Crystal record: CrV2C (Cmcm)

CrV2C was derived from NbV2C (Cmcm) by replacing Nb by Zr, then replacing Zr by Cr.

r2SCAN: meta-GGA DFT (VASP), gave the structure
PBEsol: plane-wave DFT (Quantum ESPRESSO), relaxed for itself
SevenNet-0: machine-learned potential, relaxed for itself
optB88-vdW: plane-wave DFT (VASP), at the r2SCAN geometry

Computing times, on virtual CPUs of a shared Intel Xeon server
Method | k-points | One run
r2SCAN (VASP) | 12×12×5 | not given
r2SCAN (GPAW) | 12×12×5 | 4.2 min on 8 CPUs
PBEsol (Quantum ESPRESSO) | 12×12×5 | not given
optB88-vdW (VASP) | 12×12×5 | not given
revTPSS (VASP) | 12×12×5 | not given
TM (VASP) | 12×12×5 | not given
SevenNet-0 | n/a | under 1 s on 1 CPU
PBEsol+DMFT (w2dynamics) | 12×12×6 | not given
One run is the wall time to compute the 8-atom cell from scratch, at fixed geometry with those k-points, plus any analysis of its bands, orbitals and charges, which differs between methods. DMFT's k-points and times are for primitive cells, which can have fewer atoms, and one run covers its bands and all the iterations of its loop.

The properties listed below are for a state with no moment on Cr. The formation energy's elemental references include diamond-cubic C. The density of states is a broadened average over interpolated bands, and can be 20% or more from the value at the Fermi level itself.

The crystal is orthorhombic (Cmcm). Its primitive cell in POSCAR format:
CrV2C
1.0
0 1.4568 -4.153
0 1.4568 4.153
6.8171 0 0
C V Cr
2 4 2
Direct
0.2449 0.7551 0.25
0.7551 0.2449 0.75
0.6463 0.3537 0.0577
0.3537 0.6463 0.9423
0.3537 0.6463 0.5577
0.6463 0.3537 0.4423
0.9468 0.0532 0.25
0.0532 0.9468 0.75

Method | Formation energy (eV/atom) | Volume per atom (Å³) | Bulk modulus (GPa) | Density of states within 0.4 eV of E_F (states/eV per atom)
r2SCAN | −0.183 | 10.31 | n/a | 0.64
PBEsol | −0.258 | 10.11 | n/a | 0.70
SevenNet-0 | −0.360 | 10.45 | 234 | n/a
optB88-vdW | n/a | n/a | n/a | 0.71

It has no band gap in r2SCAN, and the states at the Fermi level are mainly Cr d and V d. Dynamical mean-field theory (PBEsol+DMFT in w2dynamics; U = 4.5 eV and J = 0.7 eV on Cr d; U = 4.9 eV and J = 0.64 eV on V d) describes the paramagnet at 600 K. Such results depend on U and J. The paramagnet is a Fermi liquid. It has a mass enhancement of 1.2 and no large unscreened d moment.

At 0 K, SevenNet-0 finds no imaginary vibration in a supercell of 64 atoms.